Relaxed structures: GaP

In GaP, a fraction x of the Ga atoms was replaced by B. Every composition used one cell of 12 atoms with 6 of these sites, and the atoms and the lattice relaxed.

Ga2BP3 (Cmc21), relaxed in PBEsol (our DFT code):
{"group": "Cmc2_1", "cell": {"a": 10.848, "b": 6.258, "c": 5.923}, "sites": [["B", "4a", 0, 0.3532, 0.9961], ["Ga", "8b", 0.1607, 0.1653, 0.5001], ["P", "4a", 0, 0.3668, 0.3389], ["P", "8b", 0.147, 0.1954, 0.8934]]}

Ga2BP3 (Cmc21), relaxed in PBEsol+D3 (GPAW):
{"group": "Cmc2_1", "cell": {"a": 10.864, "b": 6.265, "c": 5.935}, "sites": [["B", "4a", 0, 0.3556, 0.9962], ["Ga", "8b", 0.1603, 0.1638, 0.5002], ["P", "4a", 0, 0.3672, 0.337], ["P", "8b", 0.1461, 0.1983, 0.8942]]}

GaBP2 (Cm), relaxed in PBEsol (our DFT code):
{"group": "Cm", "cell": {"a": 6.064, "b": 10.509, "c": 5.768, "beta": 90.08}, "sites": [["B", "2a", 0.0195, 0, 0.4954], ["B", "4b", 0.1542, 0.1606, 0.9993], ["Ga", "2a", 0.1696, 0.5, 0.9993], ["Ga", "4b", 0.0013, 0.3274, 0.5018], ["P", "2a", 0.037, 0, 0.8503], ["P", "2a", 0.2129, 0.5, 0.4012], ["P", "4b", 0.1549, 0.1468, 0.3458], ["P", "4b", 0.4702, 0.1882, 0.902]]}

GaBP2 (Cm), relaxed in PBEsol+D3 (GPAW):
{"group": "Cm", "cell": {"a": 6.069, "b": 10.518, "c": 5.775, "beta": 90.07}, "sites": [["B", "2a", 0.0216, 0, 0.4958], ["B", "4b", 0.1525, 0.1603, 0.9991], ["Ga", "2a", 0.1684, 0.5, 0.9989], ["Ga", "4b", 0.0024, 0.3271, 0.5023], ["P", "2a", 0.0378, 0, 0.849], ["P", "2a", 0.2164, 0.5, 0.4021], ["P", "4b", 0.1552, 0.1456, 0.344], ["P", "4b", 0.4678, 0.1892, 0.9036]]}

GaBP2 (Cm), relaxed in r2SCAN+D3(BJ) (our DFT code):
{"group": "Cm", "cell": {"a": 6.063, "b": 10.503, "c": 5.771, "beta": 90.06}, "sites": [["B", "2a", 0.0183, 0, 0.4946], ["B", "4b", 0.1552, 0.1608, 0.9996], ["Ga", "2a", 0.1701, 0.5, 0.9998], ["Ga", "4b", 0.0006, 0.3276, 0.5018], ["P", "2a", 0.036, 0, 0.8511], ["P", "2a", 0.2111, 0.5, 0.4002], ["P", "4b", 0.1546, 0.1474, 0.3468], ["P", "4b", 0.4719, 0.1875, 0.9009]]}

GaB5P6 (P31m), relaxed in r2SCAN (our DFT code):
{"group": "P31m", "cell": {"a": 5.717, "c": 5.47}, "sites": [["B", "2b", "1/3", "2/3", 0.4979], ["B", "3c", 0, 0.6566, 0.0006], ["Ga", "1a", 0, 0, 0.502], ["P", "1a", 0, 0, 0.9156], ["P", "2b", "1/3", "2/3", 0.8673], ["P", "3c", 0, 0.6263, 0.3647]]}

GaB5P6 (P31m), relaxed in PBEsol (our DFT code):
{"group": "P31m", "cell": {"a": 5.693, "c": 5.446}, "sites": [["B", "2b", "1/3", "2/3", 0.4987], ["B", "3c", 0, 0.6566, 0.0002], ["Ga", "1a", 0, 0, 0.5017], ["P", "1a", 0, 0, 0.9174], ["P", "2b", "1/3", "2/3", 0.8671], ["P", "3c", 0, 0.6247, 0.3643]]}

GaB5P6 (P31m), relaxed in PBEsol+D3 (GPAW):
{"group": "P31m", "cell": {"a": 5.686, "c": 5.442}, "sites": [["B", "2b", "1/3", "2/3", 0.5009], ["B", "3c", 0, 0.3438, 0.9998], ["Ga", "1a", 0, 0, 0.4985], ["P", "1a", 0, 0, 0.0798], ["P", "2b", "1/3", "2/3", 0.1333], ["P", "3c", 0, 0.3782, 0.6366]]}

BP (P63mc), relaxed in PBEsol+D3 (GPAW):
{"group": "P6_3mc", "cell": {"a": 3.17, "c": 5.263}, "sites": [["B", "2b", "1/3", "2/3", 0.5001], ["P", "2b", "1/3", "2/3", 0.8739]]}
